Relaxed structures: AlSb

One point defect at a time was put into AlSb: Al interstitial; O interstitial. The perfect cell has 54 atoms. Its lattice was held, and the atoms relaxed.

A neutral Al interstitial in AlSb (F-43m), 54-atom cell, relaxed in PBEsol (VASP):
{"group": "F-43m", "cell": {"a": 18.506}, "sites": [["Al", "4a", 0, 0, 0], ["Al", "4d", 0.25, 0.25, 0.75], ["Al", "16e", 0.1643, 0.1643, 0.6643], ["Al", "16e", 0.1667, 0.1667, 0.3333], ["Al", "24f", 0, 0, 0.3324], ["Al", "48h", 0.0007, 0.1659, 0.1659], ["Sb", "4c", 0.25, 0.25, 0.25], ["Sb", "16e", 0.0817, 0.0817, 0.5817], ["Sb", "16e", 0.0832, 0.0832, 0.9168], ["Sb", "24g", 0.0816, 0.25, 0.75], ["Sb", "48h", 0.0835, 0.0835, 0.25]]}

A neutral O interstitial in AlSb (F-43m), 54-atom cell, relaxed in PBEsol (VASP):
55
Lattice="0 9.2532 9.2532 9.2532 0 9.2532 9.2532 9.2532 0" pbc="T T T"
Al 3.08 3.093 0.017
Al 6.157 6.127 0.067
Al 9.299 9.269 0.069
Sb 1.574 1.573 1.613
Sb 4.6 4.599 1.612
Sb 7.724 7.702 1.557
Al 3.131 0.004 3.13
Al 6.168 3.042 3.129
Sb 1.26 4.915 4.296
Sb 7.721 4.61 4.629
Sb 4.614 7.719 4.611
Sb 10.815 7.704 4.629
Sb 7.706 10.811 4.61
Sb 4.834 1.339 4.675
O 2.633 3.553 4.693
Al 3.283 2.895 6.136
Al 6.156 6.155 6.14
Al 9.271 9.27 6.139
Al 3.091 9.259 6.169
Al 6.167 12.335 6.169
Al 9.281 15.4 6.303
Sb 7.763 1.495 7.717
Sb 4.599 4.622 7.665
Sb 10.807 4.619 7.698
Sb 7.691 7.736 7.651
Sb 13.93 7.663 7.716
Sb 4.621 10.805 7.72
Sb 10.805 10.83 7.661
Sb 1.581 7.733 7.762
Sb 7.694 13.846 7.761
Al 6.131 3.052 9.156
Al 9.237 6.19 9.178
Al 6.174 9.252 9.243
Al 12.374 9.298 9.153
Al 9.279 12.315 9.264
Al 12.365 15.401 9.266
Sb 7.623 4.646 10.647
Sb 10.78 7.806 10.645
Sb 4.631 7.718 10.793
Sb 7.708 10.796 10.792
Sb 13.891 10.788 10.765
Sb 10.804 13.875 10.8
Al 9.099 3.111 12.203
Al 12.315 6.329 12.2
Al 6.172 6.15 12.304
Al 9.276 9.255 12.304
Al 15.424 9.254 12.329
Al 12.354 12.325 12.321
Al 9.265 15.414 12.351
Sb 7.837 7.589 13.828
Sb 10.808 10.787 13.864
Sb 13.892 13.871 13.864
Al 9.267 12.319 15.418
Al 12.36 15.412 15.417
Al 15.599 18.334 15.442
